Relaxed structures: HfZrTiN3

One point defect at a time was put into HfZrTiN3: Zr-on-Ti antisite; Hf vacancy; C interstitial. The perfect cell has 24 atoms. Its lattice was held, and the atoms relaxed.

A neutral Zr-on-Ti antisite in HfZrTiN3 (P3m1), 24-atom cell, relaxed in PBEsol (VASP):
{"group": "P3m1", "cell": {"a": 6.272, "c": 7.639}, "sites": [["Hf", "1c", "2/3", "1/3", 0.6604], ["Hf", "3d", 0.1675, 0.3351, 0.6611], ["N", "1a", 0, 0, 0.8265], ["N", "1b", "1/3", "2/3", 0.4927], ["N", "1c", "2/3", "1/3", 0.1824], ["N", "3d", 0.0004, 0.5002, 0.8267], ["N", "3d", 0.1709, 0.3419, 0.1777], ["N", "3d", 0.3403, 0.1702, 0.4962], ["Ti", "3d", 0.5, 0, 0.332], ["Zr", "1a", 0, 0, 0.333], ["Zr", "1b", "1/3", "2/3", 0.0063], ["Zr", "3d", 0.3352, 0.1676, 0.0059]]}

A neutral Hf vacancy in HfZrTiN3 (P3m1), 24-atom cell, relaxed in PBEsol (VASP):
{"group": "P3m1", "cell": {"a": 6.272, "c": 7.639}, "sites": [["Hf", "3d", 0.5003, 0.0005, 0.6575], ["N", "1a", 0, 0, 0.1811], ["N", "1b", "1/3", "2/3", 0.8255], ["N", "1c", "2/3", "1/3", 0.4925], ["N", "3d", 0.0031, 0.5015, 0.1805], ["N", "3d", 0.1723, 0.3446, 0.4872], ["N", "3d", 0.3491, 0.1745, 0.8344], ["Ti", "1b", "1/3", "2/3", 0.3223], ["Ti", "3d", 0.3158, 0.1579, 0.3404], ["Zr", "1c", "2/3", "1/3", 0.0187], ["Zr", "3d", 0.1633, 0.3266, 0.0004]]}

A neutral C interstitial in HfZrTiN3 (P3m1), 24-atom cell, relaxed in PBEsol (VASP):
{"group": "P3m1", "cell": {"a": 6.272, "c": 7.639}, "sites": [["C", "1b", "1/3", "2/3", 0.1657], ["Hf", "1b", "1/3", "2/3", 0.6202], ["Hf", "3d", 0.3331, 0.1666, 0.6502], ["N", "1a", 0, 0, 0.4789], ["N", "1b", "1/3", "2/3", 0.343], ["N", "1c", "2/3", "1/3", 0.8122], ["N", "3d", 0.1713, 0.3427, 0.8082], ["N", "3d", 0.3319, 0.1659, 0.166], ["N", "3d", 0.518, 0.036, 0.4867], ["Ti", "1c", "2/3", "1/3", 0.3261], ["Ti", "3d", 0.1538, 0.3075, 0.3166], ["Zr", "1a", 0, 0, 0.9884], ["Zr", "3d", 0.501, 0.002, 0.9887]]}
